Relaxed structures: NiSe

One point defect at a time was put into NiSe: Ni vacancy; Se vacancy. The perfect cell has 36 atoms. Its lattice was held, and the atoms relaxed.

NiSe (P-3m1), relaxed in r2SCAN+rVV10:
{"group": "P-3m1", "cell": {"a": 3.726, "c": 6.134}, "sites": [["Ni", "2d", "1/3", "2/3", 0.1208], ["Se", "2d", "1/3", "2/3", 0.7439]]}

NiSe (P-3m1), relaxed in rVV10:
{"group": "P-3m1", "cell": {"a": 3.812, "c": 6.139}, "sites": [["Ni", "2d", "1/3", "2/3", 0.1239], ["Se", "2d", "1/3", "2/3", 0.7399]]}

A neutral Ni vacancy in NiSe (P-3m1), 36-atom cell, relaxed in r2SCAN+rVV10:
{"group": "R3m", "cell": {"a": 11.178, "c": 18.402}, "sites": [["Ni", "3a", 0, 0, 0.0696], ["Ni", "3a", 0, 0, 0.4045], ["Ni", "9b", 0.1102, 0.5551, 0.8178], ["Ni", "9b", 0.1102, 0.2205, 0.4843], ["Ni", "9b", 0.1104, 0.2208, 0.8189], ["Ni", "18c", 0.0015, 0.3364, 0.4035], ["Se", "3a", 0, 0, 0.195], ["Se", "3a", 0, 0, 0.5315], ["Se", "3a", 0, 0, 0.8594], ["Se", "9b", 0.108, 0.2159, 0.6962], ["Se", "9b", 0.1106, 0.5553, 0.6924], ["Se", "9b", 0.1109, 0.5554, 0.0258], ["Se", "18c", 0.0004, 0.3344, 0.196]]}

A neutral Ni vacancy in NiSe (P-3m1), 36-atom cell, relaxed in rVV10:
{"group": "R3m", "cell": {"a": 11.437, "c": 18.416}, "sites": [["Ni", "3a", 0, 0, 0.0679], ["Ni", "3a", 0, 0, 0.4038], ["Ni", "9b", 0.11, 0.555, 0.8186], ["Ni", "9b", 0.1101, 0.2202, 0.8199], ["Ni", "9b", 0.1103, 0.2206, 0.4855], ["Ni", "18c", 0.0019, 0.3371, 0.4024], ["Se", "3a", 0, 0, 0.196], ["Se", "3a", 0, 0, 0.5332], ["Se", "3a", 0, 0, 0.8614], ["Se", "9b", 0.1073, 0.2146, 0.6948], ["Se", "9b", 0.1101, 0.5551, 0.6909], ["Se", "9b", 0.1109, 0.5554, 0.0247], ["Se", "18c", 0.0003, 0.3342, 0.1973]]}

A neutral Se vacancy in NiSe (P-3m1), 36-atom cell, relaxed in r2SCAN+rVV10:
{"group": "R3m", "cell": {"a": 11.178, "c": 18.402}, "sites": [["Ni", "3a", 0, 0, 0.0728], ["Ni", "3a", 0, 0, 0.4012], ["Ni", "3a", 0, 0, 0.7373], ["Ni", "9b", 0.1092, 0.5546, 0.4848], ["Ni", "9b", 0.1101, 0.2203, 0.4841], ["Ni", "9b", 0.1105, 0.221, 0.1518], ["Ni", "18c", 0.0024, 0.3351, 0.737], ["Se", "3a", 0, 0, 0.1995], ["Se", "3a", 0, 0, 0.862], ["Se", "9b", 0.11, 0.2201, 0.0255], ["Se", "9b", 0.1106, 0.2212, 0.6915], ["Se", "9b", 0.1109, 0.2217, 0.3617], ["Se", "18c", 0.0003, 0.3294, 0.5293]]}

A neutral Se vacancy in NiSe (P-3m1), 36-atom cell, relaxed in rVV10:
{"group": "R3m", "cell": {"a": 11.437, "c": 18.416}, "sites": [["Ni", "3a", 0, 0, 0.0713], ["Ni", "3a", 0, 0, 0.4053], ["Ni", "3a", 0, 0, 0.7355], ["Ni", "9b", 0.1056, 0.5528, 0.1527], ["Ni", "9b", 0.1096, 0.5548, 0.4848], ["Ni", "9b", 0.1103, 0.2206, 0.1522], ["Ni", "18c", 0.0024, 0.3351, 0.7359], ["Se", "3a", 0, 0, 0.2004], ["Se", "3a", 0, 0, 0.8624], ["Se", "9b", 0.1097, 0.2194, 0.3615], ["Se", "9b", 0.1102, 0.2204, 0.0238], ["Se", "9b", 0.1106, 0.2211, 0.6891], ["Se", "18c", 0.0025, 0.335, 0.1978]]}
